Relaxed structures: Ge3Si11

The amount of Mg in Ge3Si11 was varied, by putting it in place of one Si atom (site 4 of 11) in cells of 42, 28 and 14 atoms. In each cell the atoms and the lattice relaxed.

Mg substituting for Si (site 4 of 11) in Ge3Si11 (Cm), 3.03% Mg, relaxed in r2SCAN (VASP):
42
Lattice="-3.5677 0 8.8544 -8.4732 -5.8456 0 8.4732 -5.8456 0" pbc="T T T"
Si -2.674 -7.794 0.629
Si 5.808 -5.848 0.599
Si -2.665 -3.895 0.599
Si 4.534 -7.794 0.821
Si -3.974 -5.839 0.978
Si 4.499 -3.903 0.978
Si 0.41 -9.767 1.911
Si 0.41 -5.821 1.911
Si 0.438 -1.949 1.968
Si -0.887 -7.794 2.187
Si 7.552 -5.865 2.199
Si -0.921 -3.877 2.199
Mg 3.551 -7.794 3.167
Si -4.901 -5.862 3.157
Si 3.573 -3.881 3.157
Si -6.21 -7.794 3.485
Si 2.138 -5.685 3.485
Si -6.335 -4.058 3.485
Si -1.817 -7.794 4.348
Si 6.68 -5.838 4.401
Si -1.793 -3.904 4.401
Si -3.115 -9.74 4.706
Si -3.115 -5.848 4.706
Si -3.005 -1.949 4.852
Si -7.097 -7.794 5.673
Si 1.369 -5.841 5.675
Si -7.104 -3.901 5.676
Ge -0.008 -7.794 5.921
Ge -8.469 -5.849 6.001
Ge 0.004 -3.894 6.001
Ge -4.003 -9.734 6.944
Ge -4.003 -5.854 6.944
Ge -3.991 -1.949 7.018
Si -5.374 -7.794 7.284
Si 3.115 -5.832 7.262
Si -5.358 -3.911 7.262
Ge -0.898 -7.794 8.212
Ge -9.376 -5.856 8.278
Ge -0.902 -3.887 8.278
Si -2.244 -9.745 8.586
Si -2.244 -5.843 8.586
Si -2.247 -1.949 8.655

Mg substituting for Si (site 4 of 11) in Ge3Si11 (Cm), 3.03% Mg, relaxed in PBEsol (GPAW):
42
Lattice="-3.5689 0 8.8599 -8.4773 -5.8519 -0.0005 8.4773 -5.8519 0.0005" pbc="T T T"
Si -2.675 -7.803 0.63
Si 5.813 -5.855 0.597
Si -2.665 -3.898 0.597
Si 4.538 -7.803 0.835
Si -3.97 -5.844 0.98
Si 4.508 -3.909 0.981
Si 0.407 -9.779 1.913
Si 0.407 -5.826 1.913
Si 0.438 -1.951 1.98
Si -0.884 -7.803 2.184
Si 7.555 -5.873 2.198
Si -0.922 -3.88 2.198
Mg 3.546 -7.803 3.178
Si -4.901 -5.867 3.157
Si 3.576 -3.886 3.157
Si -6.206 -7.803 3.487
Si 2.138 -5.69 3.486
Si -6.339 -4.063 3.485
Si -1.822 -7.803 4.342
Si 6.681 -5.843 4.398
Si -1.796 -3.91 4.397
Si -3.116 -9.75 4.705
Si -3.116 -5.855 4.705
Si -3.005 -1.951 4.853
Si -7.097 -7.803 5.672
Si 1.37 -5.849 5.679
Si -7.107 -3.904 5.678
Ge -0.013 -7.803 5.923
Ge -8.475 -5.856 6.001
Ge 0.002 -3.897 6.002
Ge -4.004 -9.743 6.948
Ge -4.004 -5.862 6.948
Ge -3.99 -1.951 7.027
Si -5.38 -7.803 7.289
Si 3.115 -5.838 7.265
Si -5.362 -3.915 7.265
Ge -0.897 -7.803 8.219
Ge -9.378 -5.864 8.284
Ge -0.9 -3.889 8.284
Si -2.245 -9.756 8.596
Si -2.245 -5.849 8.596
Si -2.249 -1.951 8.673

Mg substituting for Si (site 4 of 11) in Ge3Si11 (Cm), 4.55% Mg, relaxed in r2SCAN (VASP):
28
Lattice="0.0128 -7.7744 0.0015 8.5666 -1.9575 -0.0021 -3.6147 3.8913 8.8485" pbc="T T T"
Si 5.853 -5.823 0.579
Si 5.901 -1.972 0.598
Si 4.633 -7.797 0.804
Si 4.539 -3.889 0.951
Si 0.392 -5.782 1.92
Si 0.406 -1.977 1.93
Si 7.587 -5.834 2.17
Si -0.898 -0.001 2.202
Si 3.64 -3.896 3.148
Mg 3.592 0.018 3.16
Si 2.121 -5.665 3.492
Si 2.143 -2.115 3.496
Si 6.76 -5.831 4.388
Si -1.785 -0.019 4.397
Si 5.422 -3.9 4.721
Si 5.561 -0.026 4.783
Si 1.369 -5.8 5.697
Si 1.417 -1.977 5.704
Ge -0.024 -3.868 6.014
Ge 0.036 -0.026 5.969
Ge 4.558 -0.006 6.947
Ge 4.528 -3.902 6.968
Si 3.165 -5.858 7.243
Si 3.181 -1.938 7.257
Ge -0.91 0.005 8.247
Ge -0.933 -3.889 8.287
Si -2.273 -1.932 8.606
Si -2.28 1.934 8.616

Mg substituting for Si (site 4 of 11) in Ge3Si11 (Cm), 4.55% Mg, relaxed in PBEsol (GPAW):
28
Lattice="0.0152 -7.7823 0.0016 8.576 -1.9622 -0.0026 -3.6202 3.8963 8.8469" pbc="T T T"
Si 5.858 -5.828 0.575
Si 5.916 -1.981 0.598
Si 4.651 -7.811 0.813
Si 4.548 -3.892 0.951
Si 0.387 -5.782 1.924
Si 0.405 -1.983 1.932
Si 7.59 -5.839 2.165
Si -0.892 -0.003 2.2
Si 3.65 -3.902 3.147
Mg 3.573 0.021 3.16
Si 2.12 -5.662 3.492
Si 2.148 -2.125 3.494
Si 6.767 -5.837 4.382
Si -1.787 -0.024 4.389
Si 5.428 -3.907 4.72
Si 5.566 -0.031 4.763
Si 1.369 -5.801 5.698
Si 1.424 -1.983 5.704
Ge -0.029 -3.87 6.019
Ge 0.038 -0.029 5.962
Ge 4.568 -0.006 6.936
Ge 4.534 -3.908 6.972
Si 3.168 -5.868 7.24
Si 3.188 -1.94 7.256
Ge -0.909 0.007 8.242
Ge -0.933 -3.893 8.298
Si -2.274 -1.932 8.615
Si -2.285 1.935 8.619

Mg substituting for Si (site 4 of 11) in Ge3Si11 (Cm), 9.09% Mg, relaxed in r2SCAN (VASP):
14
Lattice="0 -3.859 0 -8.8438 1.9295 0.0883 3.8164 0 -8.8556" pbc="T T T"
Si 1.056 0 -8.352
Si -0.216 -1.93 -8.058
Si -4.753 0 -6.855
Si 2.759 0 -6.693
Mg -1.305 -1.93 -5.694
Si -3.068 0 -5.259
Si -6.865 -1.93 -4.354
Si 0.734 -1.93 -4.069
Si -3.691 0 -3.025
Ge -5.076 -1.93 -2.685
Ge -0.358 -1.93 -1.929
Si -1.761 0 -1.639
Ge -6.112 -1.93 -0.435
Si -7.49 0 -0.112

Mg substituting for Si (site 4 of 11) in Ge3Si11 (Cm), 9.09% Mg, relaxed in PBEsol (GPAW):
14
Lattice="0 -3.8599 0 -8.866 1.93 0.0946 3.8323 0 -8.8411" pbc="T T T"
Si 1.067 0 -8.349
Si -0.204 -1.93 -8.044
Si -4.773 0 -6.834
Si 2.762 0 -6.687
Mg -1.314 -1.93 -5.686
Si -3.079 0 -5.244
Si -6.87 -1.93 -4.342
Si 0.741 -1.93 -4.081
Si -3.693 0 -3.002
Ge -5.086 -1.93 -2.662
Ge -0.346 -1.93 -1.932
Si -1.752 0 -1.641
Ge -6.132 -1.93 -0.416
Si -7.514 0 -0.095
